Relaxed structures: CrMoNi8

In CrMoNi8, every Ni atom was replaced by Co, Pd, Ir or Pt. Each began in the structure of CrMoNi8, and the atoms and the lattice relaxed within its symmetry.

CrMoNi8 (P4/m), relaxed in AM05 (VASP):
{"group": "P4/m", "cell": {"a": 5.573, "c": 3.47}, "sites": [["Cr", "1a", 0, 0, 0], ["Mo", "1d", 0.5, 0.5, 0.5], ["Ni", "4j", 0.1965, 0.6043, 0], ["Ni", "4k", 0.0968, 0.2951, 0.5]]}

CrMoNi8 (P4/m), relaxed in BEEF-vdW (VASP):
{"group": "P4/m", "cell": {"a": 5.685, "c": 3.537}, "sites": [["Cr", "1a", 0, 0, 0], ["Mo", "1d", 0.5, 0.5, 0.5], ["Ni", "4j", 0.197, 0.6043, 0], ["Ni", "4k", 0.097, 0.2948, 0.5]]}

CrMoNi8 (P4/m), relaxed in r2SCAN+rVV10 (our DFT code):
{"group": "P4/m", "cell": {"a": 5.577, "c": 3.477}, "sites": [["Cr", "1a", 0, 0, 0], ["Mo", "1d", 0.5, 0.5, 0.5], ["Ni", "4j", 0.1961, 0.6043, 0], ["Ni", "4k", 0.0964, 0.2951, 0.5]]}

CrMoCo8 (P4/m), spin-polarized, relaxed in PBEsol (our DFT code) (doubtful):
{"group": "P4/m", "cell": {"a": 5.552, "c": 3.474}, "sites": [["Co", "4j", 0.1911, 0.6033, 0], ["Co", "4k", 0.0935, 0.298, 0.5], ["Cr", "1a", 0, 0, 0], ["Mo", "1d", 0.5, 0.5, 0.5]]}

CrMoCo8 (P4/m), spin-polarized, relaxed in BEEF-vdW (VASP) (doubtful):
{"group": "P4/m", "cell": {"a": 5.666, "c": 3.55}, "sites": [["Co", "4j", 0.1919, 0.6034, 0], ["Co", "4k", 0.0924, 0.2987, 0.5], ["Cr", "1a", 0, 0, 0], ["Mo", "1d", 0.5, 0.5, 0.5]]}

CrMoCo8 (P4/m), spin-polarized, relaxed in r2SCAN+rVV10 (our DFT code) (doubtful):
{"group": "P4/m", "cell": {"a": 5.698, "c": 3.492}, "sites": [["Co", "4j", 0.1918, 0.605, 0], ["Co", "4k", 0.0947, 0.3011, 0.5], ["Cr", "1a", 0, 0, 0], ["Mo", "1d", 0.5, 0.5, 0.5]]}

CrMoPd8 (P4/m), spin-polarized, not the ground state, relaxed in PBEsol (our DFT code):
{"group": "P4/m", "cell": {"a": 6.129, "c": 3.828}, "sites": [["Cr", "1a", 0, 0, 0], ["Mo", "1d", 0.5, 0.5, 0.5], ["Pd", "4j", 0.2032, 0.599, 0], ["Pd", "4k", 0.104, 0.2957, 0.5]]}

CrMoPd8 (P4/m), spin-polarized, not the ground state, relaxed in BEEF-vdW (VASP):
{"group": "P4/m", "cell": {"a": 6.291, "c": 3.921}, "sites": [["Cr", "1a", 0, 0, 0], ["Mo", "1d", 0.5, 0.5, 0.5], ["Pd", "4j", 0.2046, 0.5966, 0], ["Pd", "4k", 0.1059, 0.297, 0.5]]}

CrMoPd8 (P4/m), spin-polarized, not the ground state, relaxed in r2SCAN+rVV10 (our DFT code):
{"group": "P4/m", "cell": {"a": 6.166, "c": 3.848}, "sites": [["Cr", "1a", 0, 0, 0], ["Mo", "1d", 0.5, 0.5, 0.5], ["Pd", "4j", 0.2036, 0.5967, 0], ["Pd", "4k", 0.1054, 0.2971, 0.5]]}

CrMoIr8 (P4/m), spin-polarized, relaxed in PBEsol (our DFT code):
{"group": "P4/m", "cell": {"a": 6.03, "c": 3.82}, "sites": [["Cr", "1a", 0, 0, 0], ["Ir", "4j", 0.2011, 0.6041, 0], ["Ir", "4k", 0.1022, 0.2934, 0.5], ["Mo", "1d", 0.5, 0.5, 0.5]]}

CrMoIr8 (P4/m), spin-polarized, relaxed in BEEF-vdW (VASP):
{"group": "P4/m", "cell": {"a": 6.113, "c": 3.881}, "sites": [["Cr", "1a", 0, 0, 0], ["Ir", "4j", 0.201, 0.6026, 0], ["Ir", "4k", 0.103, 0.2961, 0.5], ["Mo", "1d", 0.5, 0.5, 0.5]]}

CrMoIr8 (P4/m), spin-polarized, relaxed in r2SCAN+rVV10 (our DFT code):
{"group": "P4/m", "cell": {"a": 6.046, "c": 3.844}, "sites": [["Cr", "1a", 0, 0, 0], ["Ir", "4j", 0.2007, 0.601, 0], ["Ir", "4k", 0.1033, 0.2987, 0.5], ["Mo", "1d", 0.5, 0.5, 0.5]]}

CrMoPt8 (P4/m), spin-polarized, relaxed in PBEsol (our DFT code):
{"group": "P4/m", "cell": {"a": 6.163, "c": 3.871}, "sites": [["Cr", "1a", 0, 0, 0], ["Mo", "1d", 0.5, 0.5, 0.5], ["Pt", "4j", 0.2027, 0.6009, 0], ["Pt", "4k", 0.1036, 0.294, 0.5]]}

CrMoPt8 (P4/m), spin-polarized, relaxed in AM05 (VASP):
{"group": "P4/m", "cell": {"a": 6.146, "c": 3.861}, "sites": [["Cr", "1a", 0, 0, 0], ["Mo", "1d", 0.5, 0.5, 0.5], ["Pt", "4j", 0.2027, 0.6011, 0], ["Pt", "4k", 0.1034, 0.2941, 0.5]]}

CrMoPt8 (P4/m), spin-polarized, relaxed in r2SCAN+rVV10 (our DFT code):
{"group": "P4/m", "cell": {"a": 6.193, "c": 3.893}, "sites": [["Cr", "1a", 0, 0, 0], ["Mo", "1d", 0.5, 0.5, 0.5], ["Pt", "4j", 0.2023, 0.5973, 0], ["Pt", "4k", 0.1061, 0.2952, 0.5]]}

CrMoPd8 (P4/m), held on the lattice of CrMoNi8, relaxed in r2SCAN (our DFT code):
{"group": "P4/m", "cell": {"a": 5.596, "c": 3.485}, "sites": [["Cr", "1a", 0, 0, 0], ["Mo", "1d", 0.5, 0.5, 0.5], ["Pd", "4j", 0.2006, 0.6038, 0], ["Pd", "4k", 0.0984, 0.294, 0.5]]}

CrMoPd8 (P4/m), held on the lattice of CrMoNi8, relaxed in PBEsol (our DFT code):
{"group": "P4/m", "cell": {"a": 5.58, "c": 3.477}, "sites": [["Cr", "1a", 0, 0, 0], ["Mo", "1d", 0.5, 0.5, 0.5], ["Pd", "4j", 0.2006, 0.6038, 0], ["Pd", "4k", 0.0985, 0.2941, 0.5]]}

CrMoPd8 (P4/m), held on the lattice of CrMoNi8, relaxed in BEEF-vdW (VASP):
{"group": "P4/m", "cell": {"a": 5.685, "c": 3.537}, "sites": [["Cr", "1a", 0, 0, 0], ["Mo", "1d", 0.5, 0.5, 0.5], ["Pd", "4j", 0.2008, 0.6038, 0], ["Pd", "4k", 0.0986, 0.2939, 0.5]]}

CrMoPd8 (P4/m), held on the lattice of CrMoNi8, relaxed in r2SCAN+rVV10 (our DFT code):
{"group": "P4/m", "cell": {"a": 5.577, "c": 3.477}, "sites": [["Cr", "1a", 0, 0, 0], ["Mo", "1d", 0.5, 0.5, 0.5], ["Pd", "4j", 0.2006, 0.6039, 0], ["Pd", "4k", 0.0984, 0.2941, 0.5]]}
